Cu2MnGeS2Te2 (Fmm2)

Cu2MnGeS2Te2 was modelled from Cu2CdGeS2Te2 (Fmm2) by replacing Cd by Mn.

r2SCAN: meta-GGA DFT (our DFT code), gave the structure
HSE06: hybrid DFT (our DFT code), relaxed for itself
PBEsol: plane-wave DFT (our DFT code), relaxed for itself
SevenNet-l3i5: machine-learned potential, relaxed for itself

Computing times, on virtual CPUs of a shared AMD EPYC server
Method | k-points | One run
r2SCAN (our DFT code) | 8×8×8 | 1.7 min on 4 CPUs
PBEsol (our DFT code) | 8×8×8 | 3.3 min on 1 CPU
r2SCAN (our DFT code, second run) | 8×8×8 | 5.1 min on 6 CPUs
TASK (VASP) | 8×8×8 | not given
HISS (our DFT code) | 3×3×3 | 87 s on 2 CPUs
HSE06 (our DFT code) | 3×3×3 | 82 s on 2 CPUs
SevenNet-l3i5 | n/a | under 1 s on 1 CPU
One run is the wall time to compute the 8-atom cell from scratch, at fixed geometry with those k-points, plus any analysis of its bands, orbitals and charges, which differs between methods. Semilocal runs correct the energies, forces and stresses of HISS (our DFT code) and HSE06 (our DFT code) for a coarse k-mesh, and a single run's time leaves them out.

Spin-orbit coupling is left out of the properties listed below, though the crystal holds Te. The formation energy's elemental references include antiferromagnetic fcc Mn and the S8 molecule. The HSE06 k-mesh is coarse, which can put its gap about 0.05 eV off. The density of states is a broadened average over interpolated bands, and can be 20% or more from the value at the Fermi level itself. Bulk Cu2MnGeS2Te2 was computed with parallel spins. At its relaxed geometry under PBEsol, the lower of two antiparallel starts ends within 15 meV per magnetic atom, so the true order is left open.

The crystal is orthorhombic, Fmm2 (No. 42), with a = 8.095 Å, b = 8.122 Å, c = 11.185 Å. Its sites are S 8d (0.272, 0, 0.0979); Cu 8b (1/4, 1/4, 0.0024); Ge 4a (0, 0, 0.7222); Mn 4a (0, 0, 0.1933); Te 8c (0, 0.246, 0.3598).

Band gap (eV): r2SCAN gives 0.17, HSE06 gives 0.93, PBEsol gives 0.00
Formation energy (eV/atom): r2SCAN gives −0.379, HSE06 gives −0.442, PBEsol gives −0.184, SevenNet-l3i5 gives −0.244
Spin moment per atom (μB): r2SCAN gives 0.62, HSE06 gives 0.62, PBEsol gives 0.57
Volume per atom (Å³): r2SCAN gives 22.98, HSE06 gives 23.46, PBEsol gives 22.06, SevenNet-l3i5 gives 23.36
Bulk modulus (GPa): SevenNet-l3i5 gives 63
Density of states at E_F (states/eV per atom): PBEsol gives 0.29

The r2SCAN gap is so narrow that the bands may be crossed or inverted. The hybrid HISS in our DFT code disagrees on the band gap, giving 1.33 eV.

At 0 K, r2SCAN finds no imaginary vibration at the zone centre.